Relaxed structures: Fe4Co3PdB4

Shear strain was applied to Fe4Co3PdB4 between [100] and [010]. The strain is the decrease of the right angle between them, in hundredths of a radian. Indices refer to the conventional cell of the ordered crystal (Amm2). Only the atoms relaxed in the strained cells.

Fe4Co3PdB4 (Amm2), spin-polarized, relaxed in PBEsol (VASP):
{"group": "Amm2", "cell": {"a": 7.092, "b": 4.252, "c": 7.116}, "sites": [["B", "8f", 0.2548, 0.2281, 0.9974], ["Co", "2a", 0, 0, 0.9203], ["Co", "4c", 0.1758, 0, 0.2531], ["Fe", "2b", 0.5, 0, 0.0867], ["Fe", "2b", 0.5, 0, 0.4172], ["Fe", "4c", 0.3391, 0, 0.7467], ["Pd", "2a", 0, 0, 0.5867]]}

Fe4Co3PdB4 (Amm2), +1.8% shear strain between [100] and [010], spin-polarized, relaxed in PBEsol (VASP):
{"group": "C2", "cell": {"a": 4.252, "b": 7.116, "c": 7.092, "beta": 91.03}, "sites": [["B", "4c", 0.2267, 0.0019, 0.255], ["B", "4c", 0.2294, 0.0034, 0.7454], ["Co", "2a", 0, 0.0797, 0], ["Co", "4c", 0.0029, 0.7469, 0.8242], ["Fe", "2b", 0, 0.5828, 0.5], ["Fe", "2b", 0, 0.9133, 0.5], ["Fe", "4c", 0.0005, 0.2533, 0.3391], ["Pd", "2a", 0, 0.4133, 0]]}

Fe4Co3PdB4 (Amm2), +3.6% shear strain between [100] and [010], spin-polarized, relaxed in PBEsol (VASP):
{"group": "C2", "cell": {"a": 4.253, "b": 7.116, "c": 7.093, "beta": 92.06}, "sites": [["B", "4c", 0.2253, 0.0011, 0.2553], ["B", "4c", 0.2306, 0.0042, 0.7455], ["Co", "2a", 0, 0.0798, 0], ["Co", "4c", 0.0057, 0.7468, 0.8241], ["Fe", "2b", 0, 0.5828, 0.5], ["Fe", "2b", 0, 0.9133, 0.5], ["Fe", "4c", 0.0011, 0.2533, 0.339], ["Pd", "2a", 0, 0.4134, 0]]}

Fe4Co3PdB4 (Amm2), +5.4% shear strain between [100] and [010], spin-polarized, relaxed in PBEsol (VASP):
{"group": "C2", "cell": {"a": 4.254, "b": 7.116, "c": 7.095, "beta": 93.09}, "sites": [["B", "4c", 0.2237, 0.0003, 0.2556], ["B", "4c", 0.2317, 0.005, 0.7455], ["Co", "2a", 0, 0.0798, 0], ["Co", "4c", 0.0084, 0.7466, 0.824], ["Fe", "2b", 0, 0.5828, 0.5], ["Fe", "2b", 0, 0.9133, 0.5], ["Fe", "4c", 0.0017, 0.2534, 0.3389], ["Pd", "2a", 0, 0.4134, 0]]}
